Relaxed structures: NiZrP2

Films of NiZrP2 with (100) faces were cut to different thicknesses. Each has the bulk's composition, and bare surfaces. Indices refer to the conventional cell of the ordered crystal (P4/nmm). The in-plane lattice was held at the bulk's, and all atoms relaxed.

The (100) surface of NiZrP2 (P4/nmm), 3.6 Å film, relaxed in PBE (VASP):
8
Lattice="3.6122 0 0 0 8.9512 0 0 0 14.8062" pbc="T T F"
P 0 3.676 6.285
Ni 1.806 4.813 6.259
P 1.806 8.784 6.696
Zr 0 6.663 7.235
Zr 1.806 2.288 7.571
P 0 0.167 8.11
Ni 0 4.138 8.547
P 1.806 5.275 8.521

The (100) surface of NiZrP2 (P4/nmm), 5.4 Å film, relaxed in PBE (VASP):
12
Lattice="3.6122 0 0 0 8.9512 0 0 0 16.6123" pbc="T T F"
P 0 3.243 6.412
Ni 1.806 4.424 6.564
P 1.806 8.887 6.563
Zr 0 6.88 6.711
Zr 1.806 2.048 8.306
Ni 0 4.442 8.306
P 1.806 5.869 8.306
P 0 8.925 8.306
Zr 0 6.88 9.901
Ni 1.806 4.424 10.048
P 1.806 8.887 10.049
P 0 3.243 10.2

The (100) surface of NiZrP2 (P4/nmm), 7.2 Å film, relaxed in PBE (VASP):
16
Lattice="3.6122 0 0 0 8.9512 0 0 0 18.4185" pbc="T T F"
P 0 3.308 6.356
P 1.806 8.826 6.492
Ni 1.806 4.453 6.596
Zr 0 6.896 6.77
Zr 1.806 2.037 8.193
Ni 0 4.44 8.325
P 0 8.93 8.33
P 1.806 5.881 8.355
P 1.806 0.022 10.088
P 0 3.07 10.064
Ni 1.806 4.511 10.093
Zr 0 6.914 10.226
Zr 1.806 2.055 11.648
Ni 0 4.498 11.823
P 0 0.125 11.927
P 1.806 5.644 12.063
